Trigonal CsRbSeF6 from first principles

CsRbSeF6 was modelled from CsRbTeF6 (P3) by replacing Te by Se.

r2SCAN: meta-GGA DFT (our DFT code), gave the structure
HSE06: hybrid DFT (our DFT code), relaxed for itself
PBEsol: plane-wave DFT (our DFT code), relaxed for itself
PET-MAD-S 1.6: machine-learned potential, relaxed for itself

Computing times, on virtual CPUs of a shared AMD EPYC server
Method | k-points | One run
r2SCAN (our DFT code) | 6×6×7 | 62 s on 1 CPU
PBEsol (our DFT code) | 6×6×7 | 51 s on 1 CPU
r2SCAN+rVV10 (VASP) | 6×6×7 | not given
OFR2 (VASP) | 6×6×7 | not given
DD-RSH-CAM (VASP) | 3×3×4 | not given
HSE06 (our DFT code) | 6×6×7 | 56 s on 6 CPUs
PET-MAD-S 1.6 | n/a | under 1 s on 1 CPU
One run is the wall time to compute the 9-atom cell from scratch, at fixed geometry with those k-points, plus any analysis of its bands, orbitals and charges, which differs between methods. One run of DD-RSH-CAM (VASP) leaves out the run for its permittivity.

data_CsRbSeF6
_symmetry_space_group_name_H-M 'P3m1'
_symmetry_Int_Tables_number 156
_cell_length_a 6.217
_cell_length_b 6.217
_cell_length_c 4.776
_cell_angle_alpha 90
_cell_angle_beta 90
_cell_angle_gamma 120
loop_
_atom_site_label
_atom_site_fract_x
_atom_site_fract_y
_atom_site_fract_z
F1 0.5001 0.0001 0.095
F2 0.3883 0.1941 0.5269
Rb1 0.3333 0.6667 0.5978
Se1 0.6667 0.3333 0.291
Cs1 0 0 0.0104

Se has 6 F at 1.88 to 2.02 Å.

At 0 K, r2SCAN finds no imaginary vibration at the zone centre.

Property | r2SCAN | HSE06 | PBEsol | PET-MAD-S 1.6
Band gap (eV) | 4.62 | 5.77 | 4.15 | n/a
Formation energy (eV/atom) | −2.398 | −2.263 | −2.302 | −2.422
Volume per atom (Å³) | 17.76 | 18.63 | 17.91 | 17.58
Bulk modulus (GPa) | n/a | 20 | 20 | 27
Harmonic-mean electron mass (m_e) | 1.779 | 1.506 | n/a | n/a
Shear modulus (GPa) | n/a | 7 | 9 | 11
Debye temperature from elasticity (K) | n/a | 160 | 189 | 205
Highest TO phonon at Γ (cm⁻¹) | 531 | 556 | 517 | 522

In r2SCAN the gap is indirect; the valence edge is mainly F p; the conduction edge is mainly Se p and F p. The hybrid DD-RSH-CAM in the program VASP disagrees on the band gap, giving 8.30 eV.